Crystal record: Ge2SeO3 (P21)

This crystal was built from GeO2 (P41212) by replacing 25% of the O by Se in an ordered pattern.

We optimised the atoms and lattice with plane-wave HSE06 in VASP, keeping the symmetry. We then ran G0W0@r2SCAN (VASP) on the result. For comparison we relaxed it with r2SCAN (VASP).

Computing times, on virtual CPUs of a shared AMD EPYC server
Method | k-points | One run
HSE06 (VASP) | 3×3×2 | 6.9 min on 16 CPUs
r2SCAN (VASP) | 5×5×4 | 4.2 min on 4 CPUs
LAK (VASP) | 5×5×4 | 6.4 min on 2 CPUs
G0W0@r2SCAN (VASP) | 3×3×2 | 28 min on 16 CPUs
evGW@r2SCAN (VASP) | 2×2×1 | 7.7 min on 12 CPUs
One run is the wall time to compute the 12-atom cell from scratch, at fixed geometry with those k-points, plus any analysis of its bands, orbitals and charges, which differs between methods. Semilocal runs correct the energies, forces and stresses of HSE06 (VASP) for a coarse k-mesh, and a single run's time leaves them out.

The G0W0@r2SCAN gap is rough, as its basis and k-mesh aren't fully converged. The HSE06 k-mesh is coarse, which can put its gap about 0.1 eV off.

Property | HSE06 | G0W0@r2SCAN | r2SCAN
Band gap (eV) | 3.49 | 4.69 | 2.55
Formation energy (eV/atom) | −1.311 | n/a | −1.340
Volume per atom (Å³) | 18.87 | n/a | 18.21
Harmonic-mean electron mass (m_e) | n/a | n/a | 0.410

evGW@r2SCAN tends to overestimate gaps. The self-consistent evGW@r2SCAN in the program VASP gives a band gap of 5.35 eV.

At 0 K, the machine-learned potential MACE-MPA-0 finds no imaginary vibration in a supercell of 48 atoms. Its HSE06 energy of mixing from GeO2 and GeSe2 in the P41212 structure is +57 meV/atom.

The crystal is monoclinic (P21). Its primitive cell in POSCAR format:
Ge2SeO3
1.0
5.1552 0.044 0
0.0434 5.9011 0
0 0 7.443
O Se Ge
6 2 4
Direct
0.1401 0.8456 0.4209
0.8599 0.1544 0.9209
0.6421 0.7688 0.2968
0.2539 0.8696 0.0411
0.3579 0.2312 0.7968
0.7461 0.1304 0.5411
0.7643 0.6591 0.7622
0.2357 0.3409 0.2622
0.1855 0.1549 0.9878
0.3153 0.7266 0.2412
0.8145 0.8451 0.4878
0.6847 0.2734 0.7412

Ge has 3 O at 1.74 to 1.76 and 1 Se at 2.32 to 2.34 Å.